Relaxed structures: YScO3

Films of YScO3 with (010) faces were cut to different thicknesses. Each has the bulk's composition, and bare surfaces. Indices refer to the conventional cell of the ordered crystal (P21/m). The in-plane lattice was held at the bulk's, and all atoms relaxed.

YScO3 (P21/m), relaxed in r2SCAN (VASP):
{"group": "P2_1/m", "cell": {"a": 5.838, "b": 3.775, "c": 5.877, "beta": 96.35}, "sites": [["O", "2e", 0.0483, 0.75, 0.7328], ["O", "2e", 0.3528, 0.75, 0.3875], ["O", "2e", 0.3539, 0.25, 0.9485], ["Sc", "2e", 0.2756, 0.75, 0.0448], ["Y", "2e", 0.2474, 0.25, 0.5637]]}

YScO3 (P21/m), relaxed in PBEsol (Quantum ESPRESSO):
{"group": "P2_1/m", "cell": {"a": 5.78, "b": 3.748, "c": 5.845, "beta": 96.27}, "sites": [["O", "2e", 0.0489, 0.75, 0.733], ["O", "2e", 0.3528, 0.75, 0.3873], ["O", "2e", 0.3542, 0.25, 0.9486], ["Sc", "2e", 0.2757, 0.75, 0.0452], ["Y", "2e", 0.2473, 0.25, 0.5647]]}

YScO3 (P21/m), relaxed in WC (SIESTA):
{"group": "P2_1/m", "cell": {"a": 5.7, "b": 3.695, "c": 5.882, "beta": 94.18}, "sites": [["O", "2e", 0.0347, 0.75, 0.745], ["O", "2e", 0.3517, 0.75, 0.3935], ["O", "2e", 0.3538, 0.25, 0.947], ["Sc", "2e", 0.265, 0.75, 0.0556], ["Y", "2e", 0.2465, 0.25, 0.5734]]}

The (010) surface of YScO3 (P21/m), 3.7 Å film, relaxed in r2SCAN (VASP):
10
Lattice="5.879 -0.0002 0 -0.6335 5.7981 0 0 0 14.8737" pbc="T T F"
O 5.327 2.276 6.31
O 3.084 3.696 6.463
Y 3.198 1.496 6.661
Sc 5.023 4.28 6.929
O 0.757 5.7 6.957
O 4.488 0.098 7.916
Sc 0.223 1.517 7.944
Y 2.047 4.302 8.212
O 2.161 2.102 8.41
O -0.082 3.522 8.564

The (010) surface of YScO3 (P21/m), 3.7 Å film, relaxed in PBEsol (Quantum ESPRESSO):
10
Lattice="5.8452 -0.0001 0 -0.6297 5.7445 0 0 0 14.8737" pbc="T T F"
O 5.294 2.256 6.317
O 3.068 3.666 6.468
Y 3.178 1.481 6.668
Sc 4.997 4.24 6.937
O 0.751 5.645 6.952
O 4.464 0.1 7.922
Sc 0.218 1.505 7.937
Y 2.037 4.264 8.206
O 2.148 2.079 8.406
O -0.078 3.488 8.557

The (010) surface of YScO3 (P21/m), 3.7 Å film, relaxed in WC (SIESTA):
10
Lattice="5.8826 0.1141 0 -0.5211 5.6758 0 0 0 14.8737" pbc="T T F"
O 5.368 2.323 6.31
O 3.156 3.717 6.48
Y 3.243 1.526 6.64
Sc 5.106 4.306 6.932
O 0.853 5.59 6.949
O 4.509 0.2 7.925
Sc 0.255 1.484 7.941
Y 2.118 4.264 8.233
O 2.206 2.073 8.394
O -0.007 3.467 8.564

The (010) surface of YScO3 (P21/m), 5.6 Å film, relaxed in r2SCAN (VASP):
15
Lattice="5.879 -0.0002 0 -0.6335 5.7981 0 0 0 16.7475" pbc="T T F"
O 5.33 2.007 6.318
O 3.289 3.812 6.491
Sc 5.247 3.989 6.543
Y 3.178 1.52 6.64
O 0.776 5.678 6.883
O 4.156 0.459 8.374
Sc 0.23 1.308 8.374
O 2.1 2.201 8.374
O -0.139 3.526 8.374
Y 2.068 4.437 8.374
O 0.776 5.678 9.864
Y 3.178 1.52 10.108
Sc 5.247 3.989 10.204
O 3.289 3.812 10.257
O 5.33 2.007 10.43

The (010) surface of YScO3 (P21/m), 5.6 Å film, relaxed in PBEsol (Quantum ESPRESSO):
15
Lattice="5.8452 -0.0001 0 -0.6297 5.7445 0 0 0 16.7475" pbc="T T F"
O 5.303 1.986 6.34
O 3.273 3.775 6.503
Sc 5.215 3.951 6.557
Y 3.157 1.504 6.652
O 0.777 5.625 6.886
O 4.13 0.457 8.374
Sc 0.22 1.31 8.374
O 2.085 2.18 8.374
O -0.134 3.495 8.374
Y 2.052 4.397 8.374
O 0.777 5.625 9.862
Y 3.157 1.504 10.095
O 3.273 3.775 10.245
Sc 5.215 3.951 10.191
O 5.303 1.986 10.408

The (010) surface of YScO3 (P21/m), 5.6 Å film, relaxed in WC (SIESTA):
15
Lattice="5.8826 0.1141 0 -0.5211 5.6758 0 0 0 16.7475" pbc="T T F"
O 5.363 2.077 6.287
O 3.337 3.828 6.489
Y 3.26 1.555 6.638
Sc 5.286 4.026 6.567
O 0.855 5.602 6.918
O 4.234 0.496 8.374
Sc 0.31 1.241 8.374
O 2.171 2.189 8.374
O -0.077 3.433 8.374
Y 2.134 4.395 8.374
O 0.855 5.602 9.829
Y 3.26 1.555 10.109
Sc 5.286 4.026 10.181
O 3.337 3.828 10.258
O 5.363 2.077 10.46

The (010) surface of YScO3 (P21/m), 7.5 Å film, relaxed in r2SCAN (VASP):
20
Lattice="5.879 -0.0002 0 -0.6335 5.7981 0 0 0 18.6212" pbc="T T F"
O 5.139 2.418 6.384
O 2.933 3.855 6.514
Y 2.999 1.632 6.613
Sc 4.883 4.413 6.827
O 1.158 0.117 6.868
O 4.189 0.329 8.073
Sc 0.06 1.612 8.056
O 2.022 2.13 8.44
Y 1.941 4.415 8.387
O -0.207 3.873 8.528
O 5.452 1.925 10.093
Y 3.305 1.383 10.234
O 3.224 3.668 10.181
O 1.056 5.468 10.548
Sc 5.186 4.186 10.565
Sc 0.363 1.385 11.794
O 4.088 5.681 11.753
Y 2.246 4.166 12.008
O 2.313 1.943 12.108
O 0.106 3.38 12.237

The (010) surface of YScO3 (P21/m), 7.5 Å film, relaxed in PBEsol (Quantum ESPRESSO):
20
Lattice="5.8452 -0.0001 0 -0.6297 5.7445 0 0 0 18.6212" pbc="T T F"
O 5.115 2.382 6.392
O 2.928 3.822 6.535
Y 2.98 1.61 6.638
Sc 4.866 4.352 6.83
O 1.153 0.112 6.882
O 4.156 0.344 8.101
Sc 0.054 1.595 8.063
O 2.002 2.113 8.449
Y 1.927 4.374 8.398
O -0.211 3.826 8.525
O 5.426 1.919 10.096
Y 3.288 1.37 10.223
O 3.213 3.632 10.172
O 1.059 5.401 10.52
Sc 5.161 4.15 10.558
O 4.063 5.632 11.74
Sc 0.349 1.392 11.791
Y 2.235 4.134 11.983
O 2.288 1.923 12.086
O 0.101 3.362 12.23

The (010) surface of YScO3 (P21/m), 7.5 Å film, relaxed in WC (SIESTA):
20
Lattice="5.8826 0.1141 0 -0.5211 5.6758 0 0 0 18.6212" pbc="T T F"
O 5.184 2.46 6.407
O 3 3.865 6.518
Y 3.067 1.667 6.618
O 1.17 0.115 6.906
Sc 4.947 4.448 6.864
O 4.248 0.379 8.072
Sc 0.116 1.578 8.072
O 2.078 2.123 8.441
Y 1.996 4.389 8.383
O -0.126 3.788 8.536
O 5.488 2.002 10.086
Y 3.365 1.401 10.238
O 3.283 3.667 10.18
Sc 5.246 4.212 10.549
O 1.114 5.411 10.549
O 4.192 5.675 11.716
Sc 0.415 1.342 11.757
Y 2.294 4.123 12.003
O 2.361 1.925 12.103
O 0.178 3.33 12.214
